Crystal record: ScB4P5 (I-4)

This crystal was derived from AlB4N5 (I-4; itself made from BN by substitution) by replacing Al by Sc, then replacing N by P.

Method
The geometry is from HSE06 (VASP, 520 eV cutoff) under symmetry constraints. Values from r2SCAN (VASP) and the machine-learned potential PET-MAD-S 1.6+D3(BJ) follow a separate relaxation.

Computing times, on virtual CPUs of a shared Intel Xeon server
Method | k-points | One run
HSE06 (VASP) | 3×3×3 | 3.5 min on 6 CPUs
r2SCAN (VASP) | 7×7×7 | 3.6 min on 2 CPUs
MVS (VASP) | 7×7×7 | 3.6 min on 1 CPU
DD-RSH-CAM (VASP) | 4×4×4 | 12 min on 16 CPUs
PET-MAD-S 1.6+D3(BJ) | n/a | under 1 s on 1 CPU
One run is the wall time to compute the 10-atom cell from scratch, at fixed geometry with those k-points, plus any analysis of its bands, orbitals and charges, which differs between methods. One run of DD-RSH-CAM (VASP) leaves out the run for its permittivity. Semilocal runs correct the energies, forces and stresses of HSE06 (VASP) for a coarse k-mesh, and a single run's time leaves them out.

The formation energy's elemental references include orthorhombic P. The HSE06 k-mesh is coarse, which can put its gap about 0.05 eV off.

Structure
The crystal is tetragonal (I-4). Its primitive cell in extended XYZ format, in Å:
10
Lattice="-2.4799 -3.7184 -3.7184 -2.4799 3.7184 3.7184 2.4799 3.7184 -3.7184" pbc="T T T"
B -2.494 1.377 -2.931
B -2.466 2.931 1.377
B 0.014 0.787 -5.095
B -0.014 2.342 -0.787
P -0.939 5.705 -0.856
P -1.24 0 -3.718
P -0.939 1.732 0.856
P -1.541 2.862 -1.986
P -1.541 4.575 1.986
Sc -2.48 0 0

Properties
Property | HSE06 | r2SCAN | PET-MAD-S 1.6+D3(BJ)
Band gap (eV) | 1.82 | 1.31 | n/a
Formation energy (eV/atom) | −0.285 | −0.295 | −0.291
Volume per atom (Å³) | 13.71 | 13.83 | 13.78
Bulk modulus (GPa) | n/a | n/a | 122
Harmonic-mean electron mass (m_e) | 0.591 | 0.599 | n/a

In HSE06 the gap is indirect; the valence edge is mainly P p, B p and Sc d.

Stability
At 0 K, PET-MAD-S 1.6+D3(BJ) finds it unstable, with imaginary vibration in a supercell of 80 atoms (down to 49i cm⁻¹).